Relaxed structures: WNi2

Films of WNi2 with (10-10) faces were cut to different thicknesses. Each has the bulk's composition, and bare surfaces. The in-plane lattice was held at the bulk's, and all atoms relaxed.

WNi2 (P6/mmm), relaxed in PBEsol (our DFT code):
{"group": "P6/mmm", "cell": {"a": 4.048, "c": 2.531}, "sites": [["Ni", "2d", "1/3", "2/3", 0.5], ["W", "1a", 0, 0, 0]]}

WNi2 (P6/mmm), relaxed in BEEF-vdW (VASP):
{"group": "P6/mmm", "cell": {"a": 4.113, "c": 2.567}, "sites": [["Ni", "2d", "1/3", "2/3", 0.5], ["W", "1a", 0, 0, 0]]}

The (10-10) surface of WNi2 (P6/mmm), 3.5 Å film, spin-polarized, relaxed in PBEsol (our DFT code):
3
Lattice="4.0475 0 0 0 2.5308 0 0 0 15.3368" pbc="T T F"
Ni 0 1.265 6.531
W 2.024 0 7.668
Ni 0 1.265 8.806

The (10-10) surface of WNi2 (P6/mmm), 3.5 Å film, spin-polarized, relaxed in BEEF-vdW (VASP):
3
Lattice="4.1128 0 0 0 2.5672 0 0 0 15.3368" pbc="T T F"
Ni 0 1.284 6.503
W 2.056 0 7.668
Ni 0 1.284 8.834

The (10-10) surface of WNi2 (P6/mmm), 3.5 Å film, spin-polarized, relaxed in r2SCAN (our DFT code):
3
Lattice="4.0624 0 0 0 2.5329 0 0 0 15.3368" pbc="T T F"
Ni 0 1.266 6.523
W 2.031 0 7.668
Ni 0 1.266 8.814

The (10-10) surface of WNi2 (P6/mmm), 3.5 Å film, spin-polarized, relaxed in AM05 (SIESTA):
3
Lattice="4.0445 0 0 0 2.5365 0 0 0 15.3368" pbc="T T F"
Ni 0 1.268 6.53
W 2.022 0 7.668
Ni 0 1.268 8.807

The (10-10) surface of WNi2 (P6/mmm), 7.0 Å film, relaxed in PBEsol (our DFT code):
6
Lattice="4.0475 0 0 0 2.5308 0 0 0 18.8421" pbc="T T F"
Ni 0 1.265 6.52
W 2.024 0 7.74
Ni 0 1.265 8.823
Ni 2.024 1.265 10.019
W 0 0 11.102
Ni 2.024 1.265 12.322

The (10-10) surface of WNi2 (P6/mmm), 7.0 Å film, relaxed in BEEF-vdW (VASP):
6
Lattice="4.1128 0 0 0 2.5672 0 0 0 18.8421" pbc="T T F"
Ni 0 1.284 6.457
W 2.056 0 7.72
Ni 0 1.284 8.808
Ni 2.056 1.284 10.034
W 0 0 11.122
Ni 2.056 1.284 12.385

The (10-10) surface of WNi2 (P6/mmm), 7.0 Å film, relaxed in r2SCAN (our DFT code):
6
Lattice="4.0624 0 0 0 2.5329 0 0 0 18.8421" pbc="T T F"
Ni 0 1.266 6.513
W 2.031 0 7.736
Ni 0 1.266 8.819
Ni 2.031 1.266 10.023
W 0 0 11.106
Ni 2.031 1.266 12.33

The (10-10) surface of WNi2 (P6/mmm), 7.0 Å film, relaxed in AM05 (SIESTA):
6
Lattice="4.0445 0 0 0 2.5365 0 0 0 18.8421" pbc="T T F"
Ni 0 1.268 6.527
W 2.022 0 7.743
Ni 0 1.268 8.822
Ni 2.022 1.268 10.02
W 0 0 11.099
Ni 2.022 1.268 12.315

The (10-10) surface of WNi2 (P6/mmm), 10.5 Å film, relaxed in PBEsol (our DFT code):
9
Lattice="4.0475 0 0 0 2.5308 0 0 0 22.3473" pbc="T T F"
Ni 0 1.265 6.517
W 2.024 0 7.746
Ni 0 1.265 8.824
Ni 2.024 1.265 10.006
W 0 0 11.174
Ni 2.024 1.265 12.341
Ni 0 1.265 13.523
W 2.024 0 14.602
Ni 0 1.265 15.83

The (10-10) surface of WNi2 (P6/mmm), 10.5 Å film, relaxed in BEEF-vdW (VASP):
9
Lattice="4.1128 0 0 0 2.5672 0 0 0 22.3473" pbc="T T F"
Ni 0 1.284 6.427
W 2.056 0 7.698
Ni 0 1.284 8.783
Ni 2.056 1.284 9.988
W 0 0 11.174
Ni 2.056 1.284 12.36
Ni 0 1.284 13.565
W 2.056 0 14.65
Ni 0 1.284 15.92

The (10-10) surface of WNi2 (P6/mmm), 10.5 Å film, relaxed in r2SCAN (our DFT code):
9
Lattice="4.0624 0 0 0 2.5329 0 0 0 22.3473" pbc="T T F"
Ni 0 1.266 6.503
W 2.031 0 7.735
Ni 0 1.266 8.815
Ni 2.031 1.266 10.002
W 0 0 11.174
Ni 2.031 1.266 12.345
Ni 0 1.266 13.532
W 2.031 0 14.612
Ni 0 1.266 15.844

The (10-10) surface of WNi2 (P6/mmm), 10.5 Å film, relaxed in AM05 (SIESTA):
9
Lattice="4.0445 0 0 0 2.5365 0 0 0 22.3473" pbc="T T F"
Ni 0 1.268 6.53
W 2.022 0 7.749
Ni 0 1.268 8.826
Ni 2.022 1.268 10.009
W 0 0 11.174
Ni 2.022 1.268 12.338
Ni 0 1.268 13.521
W 2.022 0 14.598
Ni 0 1.268 15.817

The (10-10) surface of WNi2 (P6/mmm), 14.0 Å film, relaxed in PBEsol (our DFT code):
12
Lattice="4.0475 0 0 0 2.5308 0 0 0 25.8525" pbc="T T F"
Ni 0 1.265 6.523
W 2.024 0 7.749
Ni 0 1.265 8.824
Ni 2.024 1.265 10.01
W 0 0 11.177
Ni 2.024 1.265 12.344
Ni 0 1.265 13.508
W 2.024 0 14.676
Ni 0 1.265 15.842
Ni 2.024 1.265 17.029
W 0 0 18.103
Ni 2.024 1.265 19.329

The (10-10) surface of WNi2 (P6/mmm), 14.0 Å film, relaxed in BEEF-vdW (VASP):
12
Lattice="4.1128 0 0 0 2.5672 0 0 0 25.8525" pbc="T T F"
Ni 0 1.284 6.405
W 2.056 0 7.673
Ni 0 1.284 8.754
Ni 2.056 1.284 9.964
W 0 0 11.148
Ni 2.056 1.284 12.336
Ni 0 1.284 13.517
W 2.056 0 14.704
Ni 0 1.284 15.888
Ni 2.056 1.284 17.098
W 0 0 18.179
Ni 2.056 1.284 19.448

The (10-10) surface of WNi2 (P6/mmm), 14.0 Å film, relaxed in r2SCAN (our DFT code):
12
Lattice="4.0624 0 0 0 2.5329 0 0 0 25.8525" pbc="T T F"
Ni 0 1.266 6.502
W 2.031 0 7.731
Ni 0 1.266 8.807
Ni 2.031 1.266 10
W 0 0 11.171
Ni 2.031 1.266 12.342
Ni 0 1.266 13.511
W 2.031 0 14.681
Ni 0 1.266 15.853
Ni 2.031 1.266 17.045
W 0 0 18.121
Ni 2.031 1.266 19.35

The (10-10) surface of WNi2 (P6/mmm), 14.0 Å film, relaxed in AM05 (SIESTA):
12
Lattice="4.0445 0 0 0 2.5365 0 0 0 25.8525" pbc="T T F"
Ni 0 1.268 6.534
W 2.022 0 7.752
Ni 0 1.268 8.826
Ni 2.022 1.268 10.013
W 0 0 11.176
Ni 2.022 1.268 12.345
Ni 0 1.268 13.508
W 2.022 0 14.676
Ni 0 1.268 15.84
Ni 2.022 1.268 17.026
W 0 0 18.101
Ni 2.022 1.268 19.319
